Relaxed structures: Mg2SiO4

Hydrostatic pressure was applied to Mg2SiO4. The atoms and the lattice relaxed at each pressure.

Mg2SiO4 (Pnma), at 2.5 GPa, relaxed in r2SCAN (VASP):
{"group": "Pnma", "cell": {"a": 10.083, "b": 5.925, "c": 4.728}, "sites": [["Mg", "4a", 0, 0, 0], ["Mg", "4c", 0.2237, 0.25, 0.5093], ["O", "4c", 0.0546, 0.25, 0.2776], ["O", "4c", 0.0916, 0.75, 0.2326], ["O", "8d", 0.1637, 0.5312, 0.725], ["Si", "4c", 0.0941, 0.75, 0.5737]]}

Mg2SiO4 (Pnma), at 2.5 GPa, relaxed in PBE (VASP):
{"group": "Pnma", "cell": {"a": 10.215, "b": 5.995, "c": 4.775}, "sites": [["Mg", "4a", 0, 0, 0], ["Mg", "4c", 0.2232, 0.25, 0.5089], ["O", "4c", 0.0542, 0.25, 0.2774], ["O", "4c", 0.0917, 0.75, 0.2327], ["O", "8d", 0.1634, 0.5318, 0.7243], ["Si", "4c", 0.0938, 0.75, 0.5738]]}

Mg2SiO4 (Pnma), at 5 GPa, relaxed in r2SCAN (VASP):
{"group": "Pnma", "cell": {"a": 10.01, "b": 5.891, "c": 4.711}, "sites": [["Mg", "4a", 0, 0, 0], ["Mg", "4c", 0.2241, 0.25, 0.5097], ["O", "4c", 0.0552, 0.25, 0.2774], ["O", "4c", 0.0916, 0.75, 0.2321], ["O", "8d", 0.1641, 0.5305, 0.7259], ["Si", "4c", 0.0943, 0.75, 0.5736]]}

Mg2SiO4 (Pnma), at 5 GPa, relaxed in PBE (VASP):
{"group": "Pnma", "cell": {"a": 10.133, "b": 5.957, "c": 4.755}, "sites": [["Mg", "4a", 0, 0, 0], ["Mg", "4c", 0.2236, 0.25, 0.5094], ["O", "4c", 0.0549, 0.25, 0.2772], ["O", "4c", 0.0918, 0.75, 0.2321], ["O", "8d", 0.1639, 0.5309, 0.7253], ["Si", "4c", 0.094, 0.75, 0.5737]]}

Mg2SiO4 (Pnma), at 7.5 GPa, relaxed in r2SCAN (VASP):
{"group": "Pnma", "cell": {"a": 9.943, "b": 5.858, "c": 4.694}, "sites": [["Mg", "4a", 0, 0, 0], ["Mg", "4c", 0.2243, 0.25, 0.51], ["O", "4c", 0.0558, 0.25, 0.2772], ["O", "4c", 0.0916, 0.75, 0.2317], ["O", "8d", 0.1646, 0.5298, 0.7268], ["Si", "4c", 0.0945, 0.75, 0.5736]]}

Mg2SiO4 (Pnma), at 7.5 GPa, relaxed in PBE (VASP):
{"group": "Pnma", "cell": {"a": 10.059, "b": 5.922, "c": 4.736}, "sites": [["Mg", "4a", 0, 0, 0], ["Mg", "4c", 0.2239, 0.25, 0.5099], ["O", "4c", 0.0556, 0.25, 0.2769], ["O", "4c", 0.0918, 0.75, 0.2317], ["O", "8d", 0.1644, 0.5302, 0.7263], ["Si", "4c", 0.0943, 0.75, 0.5737]]}
